Crystal record: Li3Mn2CoO6 (P1)

The starting structure is Materials Project mp-1304294.

VASP relaxed the atoms and the lattice in PBE+U, with PBE PAW potentials (Li_sv, O, Mn_pv, Co), a 520 eV cutoff, Gaussian smearing of 0.05 eV, U = 3.9 eV on Mn d, U = 3.32 eV on Co d and 5×4×3 k-points along the computed cell's own vectors. r2SCAN was run once at that geometry, with no U, from the same starting spins. The spins are collinear and spin–orbit coupling is left out, so no moment has an orbital part. An atom's moment is the part within a sphere round it, so the atoms' moments needn't add up to the cell's. In a test, such moments on V to Ni lay typically 0.2 to 0.4 μB from measured ordered moments. In a test, a search of spin orders like the one below ended with antiparallel spins for three in four known antiferromagnets, and with parallel ones for seven in eight ferromagnets.

Computing times, on virtual CPUs of a shared server
Method | k-points | Work | Runs | Total CPU time
PBE+U (VASP) | 5×4×3 | 1 cell of 24 atoms, relaxed | 19 | 12 h
r2SCAN (VASP) | 5×4×3 | 1 cell of 24 atoms, fixed geometry | 1 | 2 h
A total includes any relaxation, mostly from another method's geometry, and further runs for band edges, spin states, other properties or references, whose cells and meshes can differ.

The relaxed crystal lies within 0.1 Å of the higher symmetry C2. In a test of crystals so near a higher symmetry, about one in twenty had stopped over 1 meV per atom short of its minimum. The PBE+U formation energy is against the pure elements, each relaxed by the same method but with no U on Mn or Co. It includes the fitted corrections of Wang et al. (2021) that the Materials Project uses: −0.687 eV for each O, −1.668 eV for each Mn and −1.638 eV for each Co. In a test on known compounds, such values lay typically 0.05 eV per atom from measured enthalpies, and over 0.18 in one case of ten. It doesn't show whether the crystal is stable against other compounds.

The crystal is triclinic (P1). Its 24-atom cell in extended XYZ format, in Å:
24
Lattice="-2.606 4.3591 0.0014 -3.2865 -0.0174 -4.8454 -4.5668 -4.3628 4.8106" pbc="T T T"
Li -7.841 -0.01 -0.025
Li -7.826 -2.917 -0.052
Li -5.232 -1.503 -0.019
Li -2.611 0 -0.008
Li -5.202 1.452 -0.034
Li -2.609 2.867 -0.001
O -6.932 -4.349 1.284
O -4.541 -2.853 1.367
O -6.963 -1.569 1.227
O -0.921 0.034 -1.304
O -3.331 1.514 -1.381
O -6.124 2.789 -1.268
O -4.309 0.021 1.303
O -5.204 1.499 -3.461
O -4.339 2.8 1.245
O -6.15 0.024 -1.321
O -8.561 1.503 -1.398
O -5.461 -1.564 3.559
Mn -6.208 -2.891 2.396
Mn -4.239 2.922 -2.431
Mn -6.871 1.461 -2.431
Mn -3.576 -1.43 2.396
Co -6.202 -0.026 2.393
Co -4.259 -0.033 -2.436

Spin moments in μB, in the same order of atoms:
PBE+U: 0.00 0.00 0.00 0.00 0.00 0.00 0.04 −0.10 −0.11 −0.04 0.03 0.02 −0.04 0.10 0.11 0.04 −0.03 −0.02 3.13 −3.84 −3.13 3.84 −2.68 2.68
r2SCAN: 0.00 0.00 0.00 0.00 0.00 0.00 0.06 −0.08 −0.10 −0.04 0.05 −0.01 −0.06 0.08 0.10 0.04 −0.05 0.01 2.91 −3.69 −2.91 3.69 −2.64 2.64

Property | Method and value
Net spin moment of the 24-atom cell | PBE+U gives 0.00 μB, r2SCAN gives 0.00 μB
Formation energy | PBE+U gives −2.017 eV/atom
Volume | PBE+U gives 9.20 Å³ per atom

In PBE+U the state given has antiparallel spins that cancel, and a gap at the computed k-points. Its spins started with sizes of 5 μB on Mn and 4 μB on Co. The cell was doubled to hold this order. The crystal was first relaxed from a start with parallel spins, and two other patterns of signs were then tried at that geometry. The lower lay 46 meV per atom of Co or Mn below the first state, so it was relaxed in its turn and is the one given. The first had parallel spins, with a net moment of 20.00 μB for this cell. An order that wasn't tried may lie lower. The same was done from low starting moments on Co, which ended 44 meV per atom higher, with up to 1.0 μB on Co. The relaxation kept the symmetry of the atoms and their starting spins. Any distortions of under 0.02 Å were then averaged out. The crystal started in the space group C2 and ended in P1. That change may belong to this one state at 0 K, and need not be seen in a sample.